Cr3NiP4O16 (Pm)

The starting structure is Materials Project mp-775135.

VASP relaxed the atoms and the lattice in PBE+U, with PBE PAW potentials (O, P, Cr_pv, Ni_pv), a 520 eV cutoff, Gaussian smearing of 0.05 eV, U = 3.7 eV on Cr d, U = 6.2 eV on Ni d and 5×4×2 k-points along the computed cell's own vectors. r2SCAN was run once at that geometry, with no U, from the same starting spins. Its potential for Cr has the 3p shell in the core. The spins are collinear and spin–orbit coupling is left out, so no moment has an orbital part. An atom's moment is the part within a sphere round it, so the atoms' moments needn't add up to the cell's. In a test, such moments on V to Ni lay typically 0.2 to 0.4 μB from measured ordered moments. In a test, a search of spin orders like the one below ended with antiparallel spins for three in four known antiferromagnets, and with parallel ones for seven in eight ferromagnets.

Computing times, on virtual CPUs of a shared Intel Xeon server
Method | k-points | Work | Runs | Total CPU time
PBE+U (VASP) | 5×4×2 | 1 cell of 24 atoms, relaxed | 14 | 11 h
r2SCAN (VASP) | 5×4×2 | 1 cell of 24 atoms, fixed geometry | 1 | 82 min
A total includes any relaxation, mostly from another method's geometry, and further runs for band edges, spin states, other properties or references, whose cells and meshes can differ.

In a metal, r2SCAN tends to overstate moments. The PBE+U formation energy is against the pure elements, each relaxed by the same method but with no U on Cr or Ni. It includes the fitted corrections of Wang et al. (2021) that the Materials Project uses: −0.687 eV for each O, −1.999 eV for each Cr and −2.541 eV for each Ni. In a test on known compounds, such values lay typically 0.05 eV per atom from measured enthalpies, and over 0.18 in one case of ten. It doesn't show whether the crystal is stable against other compounds.

Net spin moment of the 24-atom cell: PBE+U gives 10.00 μB, r2SCAN gives 10.00 μB
Formation energy: PBE+U gives −2.419 eV/atom
Volume: PBE+U gives 11.34 Å³ per atom

In PBE+U the state given has parallel spins, and no gap or one of under 0.1 eV. Its spins started with sizes of 4 μB on Cr and 3 μB on Ni. The crystal was first relaxed from a start with parallel spins, and two other patterns of signs were then tried at that geometry. The first state is the one given. The nearest other had antiparallel spins that cancel, and lay 10 meV per atom of Cr or Ni above it. An order that wasn't tried may lie lower. The relaxation kept the symmetry of the atoms and their starting spins. Any distortions of under 0.02 Å were then averaged out.

The crystal is monoclinic, Pm (No. 6), with a = 4.789 Å, b = 5.753 Å, c = 9.883 Å, β = 90.3°. These and the sites are of the conventional cell, and the computed one has 24 atoms.

Element | Site | Position | Spin moment in PBE+U (μB) | Spin moment in r2SCAN (μB)
O | 1b | 0.8284, 1/2, 0.5608 | −0.04 | 0.00
O | 2c | 0.7227, 0.2937, 0.3349 | −0.03 | 0.00
O | 1a | 0.7951, 0, 0.6172 | −0.03 | 0.00
O | 1a | 0.7142, 0, 0.1063 | −0.07 | −0.03
O | 2c | 0.7631, 0.2919, 0.8347 | −0.03 | −0.01
O | 1b | 0.6815, 1/2, 0.0620 | −0.03 | 0.00
O | 1a | 0.3228, 0, 0.9380 | −0.08 | −0.04
O | 2c | 0.2553, 0.2123, 0.1628 | −0.08 | −0.03
O | 1b | 0.2979, 1/2, 0.8880 | −0.02 | 0.01
O | 1b | 0.1939, 1/2, 0.3817 | −0.04 | 0.00
O | 2c | 0.2620, 0.2081, 0.6686 | −0.03 | −0.02
O | 1a | 0.1716, 0, 0.4415 | −0.03 | 0.00
P | 1b | 0.8805, 1/2, 0.4081 | 0.01 | 0.01
P | 1b | 0.6123, 1/2, 0.9117 | 0.01 | 0.01
P | 1a | 0.3995, 0, 0.0894 | 0.02 | 0.01
P | 1a | 0.1087, 0, 0.5903 | 0.01 | 0.01
Cr | 1a | 0.5477, 0, 0.7718 | 2.90 | 2.80
Cr | 1b | 0.4487, 1/2, 0.2282 | 2.79 | 2.62
Cr | 1b | 0.0499, 1/2, 0.7302 | 2.92 | 2.84
Ni | 1a | 0.9409, 0, 0.2728 | 1.80 | 1.60